Relaxed structures: Pb4S3Te

One point defect at a time was put into Pb4S3Te: Te-on-S antisite (site 1 of 3); Pb vacancy (site 1 of 4); Te interstitial. The perfect cell has 32 atoms. Its lattice was held, and the atoms relaxed.

Pb4S3Te (Pm), relaxed in r2SCAN+rVV10 (our DFT code):
{"group": "Pm", "cell": {"a": 6.206, "b": 4.286, "c": 8.632, "beta": 90.79}, "sites": [["Pb", "1a", 0.2737, 0, 0.8562], ["Pb", "1a", 0.2781, 0, 0.3957], ["Pb", "1b", 0.7425, 0.5, 0.1112], ["Pb", "1b", 0.7714, 0.5, 0.6144], ["S", "1a", 0.7297, 0, 0.8801], ["S", "1a", 0.7364, 0, 0.3872], ["S", "1b", 0.233, 0.5, 0.627], ["Te", "1b", 0.2351, 0.5, 0.1282]]}

Pb4S3Te (Pm), relaxed in rVV10 (our DFT code):
{"group": "Pm", "cell": {"a": 6.302, "b": 4.349, "c": 8.736, "beta": 90.5}, "sites": [["Pb", "1a", 0.2746, 0, 0.856], ["Pb", "1a", 0.2777, 0, 0.3957], ["Pb", "1b", 0.7434, 0.5, 0.1146], ["Pb", "1b", 0.7713, 0.5, 0.617], ["S", "1a", 0.7319, 0, 0.8773], ["S", "1a", 0.7362, 0, 0.3843], ["S", "1b", 0.2307, 0.5, 0.6271], ["Te", "1b", 0.2341, 0.5, 0.1279]]}

Pb4S3Te (Pm), relaxed in LDA (CP2K):
{"group": "Pm", "cell": {"a": 6.064, "b": 4.195, "c": 8.405, "beta": 90.52}, "sites": [["Pb", "1a", 0.2746, 0, 0.8564], ["Pb", "1a", 0.2779, 0, 0.3957], ["Pb", "1b", 0.7433, 0.5, 0.1144], ["Pb", "1b", 0.7706, 0.5, 0.6166], ["S", "1a", 0.7321, 0, 0.8782], ["S", "1a", 0.7372, 0, 0.3831], ["S", "1b", 0.2303, 0.5, 0.6274], ["Te", "1b", 0.2338, 0.5, 0.1284]]}

A neutral Te-on-S antisite (site 1 of 3) in Pb4S3Te (Pm), 32-atom cell, relaxed in r2SCAN+rVV10 (our DFT code):
32
Lattice="7.4446 0 -7.4922 6.1183 -8.572 1.0375 -6.1183 -8.572 -1.0375" pbc="T T T"
Pb 2.755 -10.745 -7.383
Pb 2.755 -6.399 -7.383
Te 5.824 -10.722 -6.663
Te 5.824 -6.422 -6.663
Te 5.82 -15.009 -6.639
Te 5.82 -2.135 -6.639
Pb 8.86 -10.691 -6.251
Pb 8.86 -6.453 -6.251
Pb -0.891 -8.572 -5.429
Te 2.402 -8.572 -5.045
S 2.411 -12.88 -4.943
S 2.411 -4.264 -4.943
Pb 5.207 -12.849 -4.412
Pb 5.486 -8.572 -4.365
Pb 5.207 -4.295 -4.412
S 8.505 -8.572 -3.952
S -0.964 -10.738 -3.42
S -0.964 -6.406 -3.42
Pb 1.93 -14.992 -3.036
Pb 1.865 -10.844 -2.952
Pb 1.865 -6.3 -2.952
Pb 1.93 -2.152 -3.036
S 5.202 -10.714 -2.383
S 5.202 -6.43 -2.383
S -4.303 -8.572 -1.793
Pb -1.47 -12.875 -1.504
Pb -1.482 -8.572 -1.512
Pb -1.47 -4.269 -1.504
S 1.822 -12.834 -0.776
S 1.822 -4.31 -0.776
S 1.791 -8.572 -0.721
Pb 4.607 -8.572 -0.485

A neutral Te-on-S antisite (site 1 of 3) in Pb4S3Te (Pm), 32-atom cell, relaxed in rVV10 (our DFT code):
32
Lattice="7.5798 0 -7.5906 6.2161 -8.698 1.0379 -6.2161 -8.698 -1.0379" pbc="T T T"
Pb 2.805 -10.926 -7.452
Pb 2.805 -6.47 -7.452
Te 5.933 -15.23 -6.729
Te 5.936 -10.88 -6.748
Te 5.936 -6.516 -6.748
Te 5.933 -2.166 -6.729
Pb 9.005 -10.854 -6.306
Pb 9.005 -6.543 -6.306
Pb -0.899 -8.698 -5.486
Te 2.464 -8.698 -5.111
S 2.467 -13.067 -5.039
S 2.467 -4.329 -5.039
Pb 5.301 -13.039 -4.47
Pb 5.301 -4.357 -4.47
Pb 5.586 -8.698 -4.417
S 8.664 -8.698 -4.027
S -0.964 -10.891 -3.456
S -0.964 -6.505 -3.456
Pb 1.966 -15.212 -3.049
Pb 1.899 -10.986 -2.971
Pb 1.899 -6.41 -2.971
Pb 1.966 -2.184 -3.049
S 5.306 -10.875 -2.416
S 5.306 -6.521 -2.416
S -4.383 -8.698 -1.842
Pb -1.491 -13.063 -1.518
Pb -1.513 -8.698 -1.529
Pb -1.491 -4.333 -1.518
S 1.84 -13.028 -0.805
S 1.809 -8.698 -0.769
S 1.84 -4.368 -0.805
Pb 4.676 -8.698 -0.503

A neutral Te-on-S antisite (site 1 of 3) in Pb4S3Te (Pm), 32-atom cell, relaxed in LDA (CP2K):
32
Lattice="7.2923 0 -7.3028 5.9814 -8.3896 0.9997 -5.9814 -8.3896 -0.9997" pbc="T T T"
Pb 2.696 -10.546 -7.162
Pb 2.696 -6.233 -7.162
Te 5.712 -14.69 -6.475
Te 5.712 -10.493 -6.491
Te 5.712 -6.286 -6.491
Te 5.712 -2.089 -6.475
Pb 8.661 -10.472 -6.062
Pb 8.661 -6.307 -6.062
Pb -0.87 -8.39 -5.281
S 2.373 -12.6 -4.864
Te 2.366 -8.39 -4.923
S 2.373 -4.179 -4.864
Pb 5.101 -12.578 -4.303
Pb 5.367 -8.39 -4.253
Pb 5.101 -4.201 -4.303
S 8.333 -8.39 -3.88
S -0.923 -10.501 -3.327
S -0.923 -6.278 -3.327
Pb 1.892 -14.675 -2.928
Pb 1.833 -10.591 -2.854
Pb 1.833 -6.188 -2.854
Pb 1.892 -2.104 -2.928
S 5.103 -10.488 -2.327
S 5.103 -6.291 -2.327
S -4.222 -8.39 -1.769
Pb -1.431 -12.598 -1.461
Pb -1.457 -8.39 -1.473
Pb -1.431 -4.181 -1.461
S 1.769 -12.567 -0.767
S 1.769 -4.213 -0.767
S 1.738 -8.39 -0.742
Pb 4.501 -8.39 -0.482

A neutral Pb vacancy (site 1 of 4) in Pb4S3Te (Pm), 32-atom cell, relaxed in r2SCAN+rVV10 (our DFT code):
31
Lattice="7.4446 0 -7.4922 6.1183 -8.572 1.0375 -6.1183 -8.572 -1.0375" pbc="T T T"
Pb 2.801 -10.583 -7.42
Te 5.761 -6.429 -6.672
Te 6.092 -15.001 -6.602
Te 5.843 -10.696 -6.623
Te 5.843 -2.162 -6.623
Pb 8.919 -10.847 -6.382
Pb 8.899 -6.429 -6.138
Pb -0.88 -8.521 -5.473
S 2.504 -12.948 -4.953
S 2.439 -8.547 -4.875
S 2.439 -4.311 -4.875
Pb 5.239 -12.909 -4.435
Pb 5.127 -8.525 -4.412
Pb 5.127 -4.333 -4.412
S 8.622 -8.482 -3.916
S -1.018 -10.737 -3.432
S -1.073 -6.429 -3.449
Pb 1.953 -6.429 -3.107
Pb 1.951 -15.001 -3.012
Pb 1.936 -10.724 -3.008
Pb 1.936 -2.134 -3.008
S 5.1 -10.693 -2.395
S 5.047 -6.429 -2.39
S -4.268 -8.693 -1.895
Pb -1.501 -12.881 -1.478
Pb -1.563 -8.554 -1.535
Pb -1.563 -4.304 -1.535
S 1.851 -12.737 -0.857
S 1.859 -8.665 -0.69
S 1.859 -4.193 -0.69
Pb 4.617 -8.549 -0.44

A neutral Pb vacancy (site 1 of 4) in Pb4S3Te (Pm), 32-atom cell, relaxed in rVV10 (our DFT code):
31
Lattice="7.5798 0 -7.5906 6.2161 -8.698 1.0379 -6.2161 -8.698 -1.0379" pbc="T T T"
Pb 2.832 -10.733 -7.456
Te 5.901 -6.524 -6.754
Te 6.254 -15.222 -6.667
Te 5.947 -10.854 -6.715
Te 5.947 -2.193 -6.715
Pb 9.048 -11.012 -6.418
Pb 9.067 -6.524 -6.252
Pb -0.892 -8.66 -5.527
S 2.538 -13.111 -5.026
S 2.479 -8.709 -4.974
S 2.479 -4.338 -4.974
Pb 5.324 -13.085 -4.489
Pb 5.224 -8.666 -4.472
Pb 5.224 -4.381 -4.472
S 8.754 -8.634 -3.988
S -1.003 -10.899 -3.462
S -1.001 -6.524 -3.473
Pb 1.966 -6.524 -3.142
Pb 1.952 -15.222 -3.029
Pb 1.955 -10.887 -3.044
Pb 1.955 -2.16 -3.044
S 5.213 -10.846 -2.424
S 5.206 -6.524 -2.42
S -4.358 -8.803 -1.917
Pb -1.524 -13.077 -1.491
Pb -1.588 -8.68 -1.548
Pb -1.588 -4.367 -1.548
S 1.858 -12.942 -0.879
S 1.875 -8.743 -0.724
S 1.875 -4.304 -0.724
Pb 4.692 -8.668 -0.453

A neutral Pb vacancy (site 1 of 4) in Pb4S3Te (Pm), 32-atom cell, relaxed in LDA (CP2K):
31
Lattice="7.2923 0 -7.3028 5.9814 -8.3896 0.9997 -5.9814 -8.3896 -0.9997" pbc="T T T"
Pb 2.727 -10.368 -7.178
Te 5.719 -10.471 -6.456
Te 5.692 -6.292 -6.493
Te 5.719 -2.113 -6.456
Te 6.032 -14.682 -6.419
Pb 8.708 -10.606 -6.178
Pb 8.738 -6.292 -6.007
Pb -0.867 -8.346 -5.325
S 2.436 -12.649 -4.847
S 2.387 -8.392 -4.79
S 2.387 -4.193 -4.79
Pb 5.114 -12.628 -4.325
Pb 5.032 -8.358 -4.302
Pb 5.032 -4.226 -4.302
S 8.417 -8.325 -3.847
S -0.98 -10.505 -3.335
S -0.986 -6.292 -3.346
Pb 1.9 -6.292 -3.023
Pb 1.887 -14.682 -2.927
Pb 1.899 -10.489 -2.916
Pb 1.899 -2.096 -2.916
S 5.001 -10.469 -2.336
S 4.996 -6.292 -2.326
S -4.199 -8.492 -1.831
Pb -1.532 -8.38 -1.489
Pb -1.532 -4.204 -1.489
Pb -1.468 -12.608 -1.433
S 1.783 -12.482 -0.832
S 1.803 -8.441 -0.698
S 1.803 -4.143 -0.698
Pb 4.513 -8.366 -0.433

A neutral Te interstitial in Pb4S3Te (Pm), 32-atom cell, relaxed in r2SCAN+rVV10 (our DFT code):
33
Lattice="7.4446 0 -7.4922 6.1183 -8.572 1.0375 -6.1183 -8.572 -1.0375" pbc="T T T"
Pb 2.775 -6.307 -7.055
Pb 2.767 -10.312 -6.99
Te 5.845 -14.934 -6.561
Te 5.845 -10.782 -6.561
Te 5.889 -6.454 -6.629
Te 5.889 -2.118 -6.629
Pb 8.893 -10.837 -6.017
Pb 8.885 -6.832 -5.953
Pb -0.584 -8.519 -5.326
S 2.693 -4.286 -5.077
S 2.246 -8.469 -4.896
S 2.562 -12.858 -4.805
Pb 5.413 -4.286 -4.39
Pb 5.534 -8.625 -4.289
Pb 5.302 -12.858 -4.223
S 8.365 -8.675 -3.858
S -0.999 -10.72 -3.431
S -1.313 -6.532 -3.421
Pb 2.071 -14.971 -2.9
Pb 2.071 -10.745 -2.9
Pb 2.317 -6.658 -2.793
Pb 2.317 -1.914 -2.793
S 4.805 -10.612 -2.384
S 5.119 -6.424 -2.394
S 0.934 -4.286 -2.264
S -4.239 -8.56 -1.688
Pb -1.03 -12.858 -1.468
Pb -1.382 -8.581 -1.41
Pb -1.657 -4.286 -1.427
S 1.668 -12.858 -0.721
S 1.879 -8.584 -0.651
Pb 4.736 -8.563 -0.373
Te 1.988 -4.286 -0.119

A neutral Te interstitial in Pb4S3Te (Pm), 32-atom cell, relaxed in rVV10 (our DFT code):
33
Lattice="7.5798 0 -7.5906 6.2161 -8.698 1.0379 -6.2161 -8.698 -1.0379" pbc="T T T"
Pb 2.801 -10.469 -7.074
Pb 2.816 -6.407 -7.136
Te 5.933 -15.16 -6.654
Te 5.933 -10.934 -6.654
Te 5.973 -6.544 -6.702
Te 5.973 -2.154 -6.702
Pb 9.032 -10.989 -6.098
Pb 9.017 -6.927 -6.037
Pb -0.579 -8.636 -5.378
S 2.708 -4.349 -5.131
S 2.317 -8.58 -4.957
S 2.57 -13.047 -4.907
Pb 5.524 -4.349 -4.428
Pb 5.391 -13.047 -4.293
Pb 5.637 -8.76 -4.34
S 8.533 -8.816 -3.919
S -1.299 -6.619 -3.453
S -0.964 -10.867 -3.448
Pb 2.117 -15.201 -2.932
Pb 2.117 -10.893 -2.932
Pb 2.378 -6.741 -2.831
Pb 2.378 -1.957 -2.831
S 4.917 -10.777 -2.415
S 5.252 -6.53 -2.41
S 0.954 -4.349 -2.281
S -4.375 -8.685 -1.742
Pb -1.028 -13.047 -1.481
Pb -1.365 -8.699 -1.417
Pb -1.678 -4.349 -1.437
S 1.704 -13.047 -0.75
S 1.842 -8.711 -0.704
Pb 4.851 -8.697 -0.379
Te 2.041 -4.349 -0.104

A neutral Te interstitial in Pb4S3Te (Pm), 32-atom cell, relaxed in LDA (CP2K):
33
Lattice="7.2923 0 -7.3028 5.9814 -8.3896 0.9997 -5.9814 -8.3896 -0.9997" pbc="T T T"
Pb 2.721 -6.184 -6.874
Pb 2.696 -10.128 -6.789
Te 5.71 -14.618 -6.387
Te 5.71 -10.551 -6.387
Te 5.747 -6.317 -6.443
Te 5.747 -2.073 -6.443
Pb 8.703 -10.595 -5.874
Pb 8.678 -6.651 -5.789
Pb -0.571 -8.342 -5.175
S 2.629 -4.195 -4.938
S 2.232 -8.276 -4.791
S 2.492 -12.584 -4.732
Pb 5.314 -4.195 -4.257
Pb 5.411 -8.437 -4.176
Pb 5.197 -12.584 -4.117
S 8.213 -8.503 -3.791
S -0.925 -10.488 -3.312
S -1.261 -6.397 -3.305
Pb 2.034 -14.667 -2.81
Pb 2.034 -10.502 -2.81
Pb 2.285 -6.521 -2.705
Pb 2.285 -1.869 -2.705
S 4.72 -10.382 -2.305
S 5.056 -6.292 -2.312
S 0.901 -4.195 -2.345
S -4.24 -8.362 -1.649
Pb -1 -12.584 -1.414
Pb -1.59 -4.195 -1.391
Pb -1.3 -8.403 -1.346
S 1.654 -12.584 -0.735
S 1.742 -8.418 -0.65
Pb 4.681 -8.376 -0.347
Te 1.939 -4.195 -0.158
